Relaxed structures: WSeTe

Sheets with different numbers of (0001) layers were taken from layered WSeTe, stacked as in the bulk. Indices refer to the conventional cell of the ordered crystal (P-3m1). Each sheet stands free in vacuum, and its atoms and in-plane lattice relaxed.

A sheet of WSeTe (P-3m1), 2 layers, relaxed in PBE+D3(BJ) (GPAW):
6
Lattice="3.3842 0 0 -1.6921 2.9308 0 0 0 23.2772" pbc="T T F"
Se 1.692 0.977 6.501
W 0 1.954 8.137
Te 1.692 0.977 10.018
Te 0 1.954 13.259
W 1.692 0.977 15.14
Se 0 1.954 16.776
